Relaxed structures: Mg2Th

One point defect at a time was put into Mg2Th: Th-on-Mg antisite; Mg-on-Th antisite; B interstitial. The perfect cell has 24 atoms. Its lattice was held, and the atoms relaxed.

Mg2Th (Fd-3m), relaxed in r2SCAN:
{"group": "Fd-3m", "origin": 2, "cell": {"a": 8.552}, "sites": [["Mg", "16c", 0, 0, 0], ["Th", "8b", 0.125, 0.125, 0.625]]}

A neutral Th-on-Mg antisite in Mg2Th (Fd-3m), 24-atom cell, relaxed in r2SCAN:
{"group": "R-3m", "cell": {"a": 12.095, "c": 14.813}, "sites": [["Mg", "9e", 0, 0.5, 0], ["Mg", "18g", 0, 0.2505, 0.5], ["Mg", "18h", 0.0846, 0.1692, 0.1753], ["Th", "3a", 0, 0, 0], ["Th", "6c", 0, 0, 0.3784], ["Th", "18h", 0.0029, 0.5014, 0.6276]]}

A neutral Th-on-Mg antisite in Mg2Th (Fd-3m), 24-atom cell, relaxed in PBEsol:
{"group": "R-3m", "cell": {"a": 11.965, "c": 14.654}, "sites": [["Mg", "9e", 0, 0.5, 0], ["Mg", "18g", 0, 0.251, 0.5], ["Mg", "18h", 0.0842, 0.1684, 0.1759], ["Th", "3a", 0, 0, 0], ["Th", "6c", 0, 0, 0.3795], ["Th", "18h", 0.005, 0.5025, 0.6279]]}

A neutral Mg-on-Th antisite in Mg2Th (Fd-3m), 24-atom cell, relaxed in r2SCAN:
{"group": "P-43m", "cell": {"a": 8.552}, "sites": [["Mg", "1b", 0.5, 0.5, 0.5], ["Mg", "4e", 0.1251, 0.1251, 0.8749], ["Mg", "12i", 0.1244, 0.3754, 0.6246], ["Th", "3d", 0, 0, 0.5], ["Th", "4e", 0.2512, 0.2512, 0.2512]]}

A neutral Mg-on-Th antisite in Mg2Th (Fd-3m), 24-atom cell, relaxed in PBEsol:
{"group": "P-43m", "cell": {"a": 8.46}, "sites": [["Mg", "1b", 0.5, 0.5, 0.5], ["Mg", "4e", 0.125, 0.125, 0.875], ["Mg", "12i", 0.1246, 0.3754, 0.6246], ["Th", "3d", 0, 0, 0.5], ["Th", "4e", 0.2498, 0.2498, 0.2498]]}

A neutral B interstitial in Mg2Th (Fd-3m), 24-atom cell, relaxed in r2SCAN:
25
Lattice="0 8.5522 0 0 0 8.5522 8.5522 0 0" pbc="T T T"
Th 4.251 8.447 0.096
Mg 1.079 1.073 1.065
Mg 3.222 3.165 1.105
Mg 7.484 7.559 1.101
Mg 5.354 5.286 1.175
Th 2.188 6.477 2.046
Th 6.439 2.115 2.241
Mg 7.797 5.349 2.9
Mg 3.188 0.999 3.239
Mg 1.044 3.14 3.212
Mg 5.372 7.346 3.344
Th 8.455 0.032 4.258
Th 4.074 4.195 4.326
B 6.238 5.349 4.459
Mg 7.353 3.353 5.325
Mg 0.969 5.413 5.343
Mg 5.286 1.073 5.411
Mg 3.132 7.507 5.382
Th 2.048 2.252 6.446
Th 6.37 6.504 6.622
Mg 7.458 1.147 7.509
Mg 3.187 5.349 7.509
Mg 1.039 7.534 7.475
Mg 5.315 3.192 7.564
Th 0.099 4.222 8.509

A neutral B interstitial in Mg2Th (Fd-3m), 24-atom cell, relaxed in PBEsol:
25
Lattice="0 8.4604 0 0 0 8.4604 8.4604 0 0" pbc="T T T"
Th 4.207 8.361 0.1
Mg 1.066 1.062 1.055
Mg 3.181 3.135 1.093
Mg 7.397 7.487 1.091
Mg 5.298 5.229 1.175
Th 2.177 6.411 2.028
Th 6.364 2.097 2.213
Mg 7.734 5.292 2.847
Mg 3.157 0.99 3.204
Mg 1.03 3.097 3.185
Mg 5.318 7.277 3.31
Th 8.369 0.027 4.218
Th 4.02 4.148 4.283
B 6.18 5.292 4.402
Mg 7.272 3.307 5.264
Mg 0.946 5.355 5.284
Mg 3.104 7.42 5.325
Mg 5.228 1.062 5.354
Th 2.021 2.223 6.375
Th 6.298 6.436 6.562
Mg 7.378 1.133 7.425
Mg 3.154 5.292 7.428
Mg 1.028 7.449 7.401
Mg 5.257 3.164 7.478
Th 0.094 4.173 8.405
